Computed properties of Sc4Sb3AsO12 (R3m)

Sc4Sb3AsO12 was modelled from LuBiO3 (R3c) by replacing Bi by As, then replacing Lu by Sc, then replacing 75% of the As by Sb in an ordered pattern.

HSE06: hybrid DFT (our DFT code), gave the structure
r2SCAN: meta-GGA DFT (our DFT code), relaxed for itself
MACE-MPA-0+D3(BJ): machine-learned potential, relaxed for itself

Computing times, on virtual CPUs of a shared AMD EPYC server
Method | k-points | One run
HSE06 (our DFT code) | 4×4×4 | 99 s on 4 CPUs
r2SCAN (our DFT code) | 4×4×4 | 72 s on 1 CPU
MS2 (VASP) | 4×4×4 | not given
MVS (VASP) | 4×4×4 | not given
HSE12s (VASP) | 2×2×2 | not given
MACE-MPA-0+D3(BJ) | n/a | under 1 s on 1 CPU
One run is the wall time to compute the 20-atom cell from scratch, at fixed geometry with those k-points, plus any analysis of its bands, orbitals and charges, which differs between methods.

Spin-orbit coupling is left out of the properties listed below, though the crystal holds Sb.

Trigonal, R3m (No. 160, hexagonal axes), with a = 11.638 Å, c = 7.550 Å
O 18c (0.4222, 0.0746, 0.276), 9b (0.0912, 0.1823, 0.612), 9b (0.1461, 0.0731, 0.276)
Sc 9b (0.3316, 0.1658, 0.162), 3a (0, 0, 0.505)
Sb 9b (0.5006, 0.0011, 0.108)
As 3a (0, 0, 0.138)

Sc has 6 O at 2.01 to 2.27 Å; Sb has 3 O at 1.99 to 2.00 Å; As has 3 O at 1.80 Å.

Property | Method and value
Band gap (eV) | HSE06 gives 4.81, r2SCAN gives 3.99
Formation energy (eV/atom) | HSE06 gives −2.453, r2SCAN gives −2.562, MACE-MPA-0+D3(BJ) gives −2.587
Volume per atom (Å³) | HSE06 gives 14.76, r2SCAN gives 14.73, MACE-MPA-0+D3(BJ) gives 14.88
Bulk modulus (GPa) | MACE-MPA-0+D3(BJ) gives 85
Harmonic-mean electron mass (m_e) | HSE06 gives 0.662, r2SCAN gives 0.700
Shear modulus (GPa) | MACE-MPA-0+D3(BJ) gives 37

In HSE06 the gap is indirect.

At 0 K, PBEsol in our DFT code finds no imaginary vibration at the zone centre.